Relaxed structures: TlGaSSe

The amount of As in a sheet of TlGaSSe was varied, by putting it in place of one S atom in cells of 36 and 16 atoms. In each cell the atoms and the in-plane lattice relaxed.

A sheet of TlGaSSe, relaxed in r2SCAN (VASP):
4
Lattice="-1.9184 3.3227 0 -1.9184 -3.3227 0 0 0 18.0791" pbc="T T F"
Se -1.918 -1.108 6.481
Tl -1.918 1.108 7.959
Ga -1.918 1.108 10.577
S -1.918 -1.108 11.537

As substituting for S in a sheet of TlGaSSe, 11.1% As, relaxed in PBE (GPAW):
36
Lattice="-5.8015 10.0484 0 -5.8015 -10.0484 0 0 0 18.0791" pbc="T T F"
Se -5.83 -7.837 6.409
Se -7.735 -4.466 6.375
Se -3.863 -4.431 6.409
Se -9.702 -1.13 6.409
Se -5.769 -1.13 6.409
Se -7.735 2.233 6.405
Se -3.84 2.211 6.409
Se -5.806 5.618 6.409
Se -1.934 -1.116 6.475
Tl -5.8 -5.584 7.897
Tl -7.735 -2.231 7.897
Tl -9.68 1.11 7.913
Tl -5.79 1.11 7.913
Tl -7.735 4.479 7.913
Tl -3.869 4.465 7.897
Tl -3.87 -2.234 8.04
Tl -1.934 1.119 8.04
Tl -5.799 7.814 8.04
Ga -5.791 -5.588 10.548
Ga -7.735 -2.221 10.548
Ga -3.878 4.46 10.548
Ga -9.671 1.115 10.569
Ga -5.799 1.115 10.569
Ga -7.735 4.468 10.569
Ga -3.789 -2.188 10.713
Ga -1.934 1.026 10.713
Ga -5.88 7.861 10.713
S -5.777 -7.785 11.537
S -7.735 -4.466 11.507
S -3.882 -4.502 11.537
S -9.63 -1.111 11.537
S -5.84 -1.111 11.537
S -7.735 2.233 11.527
S -3.892 2.264 11.537
S -5.787 5.546 11.537
As -1.934 -1.116 11.987

As substituting for S in a sheet of TlGaSSe, 25% As, relaxed in PBE (GPAW):
16
Lattice="-3.8478 6.6645 0 -3.8478 -6.6645 0 0 0 18.0791" pbc="T T F"
Se -3.865 -4.433 6.343
Se -5.772 -1.131 6.343
Se -3.83 2.232 6.343
Se -1.924 -1.111 6.353
Tl -5.772 1.111 7.893
Tl -3.85 -2.223 7.988
Tl -1.924 1.113 7.988
Tl -3.846 4.442 7.988
Ga -5.772 1.111 10.561
Ga -3.758 -2.17 10.672
Ga -1.924 1.007 10.672
Ga -3.938 4.495 10.672
S -3.845 -4.444 11.489
S -5.772 -1.108 11.489
S -3.85 2.22 11.489
As -1.924 -1.111 11.937

As substituting for S in a sheet of TlGaSSe, 25% As, relaxed in r2SCAN (VASP):
16
Lattice="-3.7967 6.576 0 -3.7967 -6.576 0 0 0 18.0791" pbc="T T F"
Se -3.809 -4.377 6.365
Se -5.695 -1.111 6.365
Se -1.898 -1.096 6.379
Se -3.784 2.199 6.365
Tl -5.695 1.096 7.928
Tl -3.801 -2.195 8.006
Tl -1.898 1.102 8.006
Tl -3.792 4.381 8.006
Ga -5.695 1.096 10.566
Ga -3.713 -2.143 10.658
Ga -1.898 0.999 10.658
Ga -3.881 4.433 10.658
S -3.796 -4.384 11.459
S -5.695 -1.095 11.459
S -3.797 2.192 11.459
As -1.898 -1.096 11.88
